Relaxed structures: SiGe5N8

Biaxial strain was applied to SiGe5N8 in the (010) plane. Positive strain is tensile. Indices refer to the conventional cell of the ordered crystal (Pm). On the hexagonal axes of the simpler crystal in which Ge and Si aren't told apart, (010) is of the type {0001}. The atoms and the rest of the lattice relaxed, so that the only stress is the imposed one.

SiGe5N8 (Pm), -1% biaxial strain in the (010) plane, relaxed in PBEsol (VASP):
{"group": "Pm", "cell": {"a": 7.888, "b": 3.067, "c": 7.903, "beta": 119.88}, "sites": [["Ge", "1a", 0.1628, 0, 0.76], ["Ge", "1a", 0.2379, 0, 0.4062], ["Ge", "1a", 0.5983, 0, 0.8291], ["Ge", "1b", 0.408, 0.5, 0.1688], ["Ge", "1b", 0.8315, 0.5, 0.2408], ["N", "1a", 0.3329, 0, 0.0245], ["N", "1a", 0.3338, 0, 0.6677], ["N", "1a", 0.6981, 0, 0.6598], ["N", "1a", 0.9744, 0, 0.311], ["N", "1b", 0.015, 0.5, 0.6972], ["N", "1b", 0.3003, 0.5, 0.3263], ["N", "1b", 0.6692, 0.5, 0.3425], ["N", "1b", 0.6762, 0.5, 0.9744], ["Si", "1b", 0.7616, 0.5, 0.5917]]}

SiGe5N8 (Pm), -2% biaxial strain in the (010) plane, relaxed in PBEsol (VASP):
{"group": "Pm", "cell": {"a": 7.809, "b": 3.083, "c": 7.824, "beta": 119.88}, "sites": [["Ge", "1a", 0.1605, 0, 0.758], ["Ge", "1a", 0.2396, 0, 0.4054], ["Ge", "1a", 0.5994, 0, 0.8316], ["Ge", "1b", 0.4072, 0.5, 0.1661], ["Ge", "1b", 0.8338, 0.5, 0.243], ["N", "1a", 0.3335, 0, 0.0234], ["N", "1a", 0.3342, 0, 0.6678], ["N", "1a", 0.6968, 0, 0.6593], ["N", "1a", 0.9753, 0, 0.3135], ["N", "1b", 0.0145, 0.5, 0.6986], ["N", "1b", 0.2981, 0.5, 0.3235], ["N", "1b", 0.6688, 0.5, 0.3423], ["N", "1b", 0.6785, 0.5, 0.9753], ["Si", "1b", 0.7599, 0.5, 0.5922]]}

SiGe5N8 (Pm), -3% biaxial strain in the (010) plane, relaxed in PBEsol (VASP):
{"group": "Pm", "cell": {"a": 7.729, "b": 3.1, "c": 7.744, "beta": 119.88}, "sites": [["Ge", "1a", 0.1579, 0, 0.7556], ["Ge", "1a", 0.2413, 0, 0.4043], ["Ge", "1a", 0.6009, 0, 0.8345], ["Ge", "1b", 0.4063, 0.5, 0.1628], ["Ge", "1b", 0.8364, 0.5, 0.2456], ["N", "1a", 0.3349, 0, 0.6678], ["N", "1a", 0.3349, 0, 0.0221], ["N", "1a", 0.6952, 0, 0.6584], ["N", "1a", 0.9762, 0, 0.3175], ["N", "1b", 0.014, 0.5, 0.7008], ["N", "1b", 0.294, 0.5, 0.319], ["N", "1b", 0.6681, 0.5, 0.3423], ["N", "1b", 0.682, 0.5, 0.9765], ["Si", "1b", 0.758, 0.5, 0.5928]]}

SiGe5N8 (Pm), -3% biaxial strain in the (010) plane, other dimensions held, relaxed in PBEsol (VASP):
{"group": "Pm", "cell": {"a": 7.729, "b": 3.052, "c": 7.744, "beta": 119.88}, "sites": [["Ge", "1a", 0.1574, 0, 0.7535], ["Ge", "1a", 0.2421, 0, 0.4044], ["Ge", "1a", 0.6006, 0, 0.8357], ["Ge", "1b", 0.4069, 0.5, 0.1615], ["Ge", "1b", 0.8368, 0.5, 0.2481], ["N", "1a", 0.3355, 0, 0.6674], ["N", "1a", 0.3381, 0, 0.0187], ["N", "1a", 0.6915, 0, 0.6573], ["N", "1a", 0.9788, 0, 0.3246], ["N", "1b", 0.0121, 0.5, 0.7013], ["N", "1b", 0.2905, 0.5, 0.3133], ["N", "1b", 0.6674, 0.5, 0.3426], ["N", "1b", 0.686, 0.5, 0.9793], ["Si", "1b", 0.7565, 0.5, 0.5924]]}
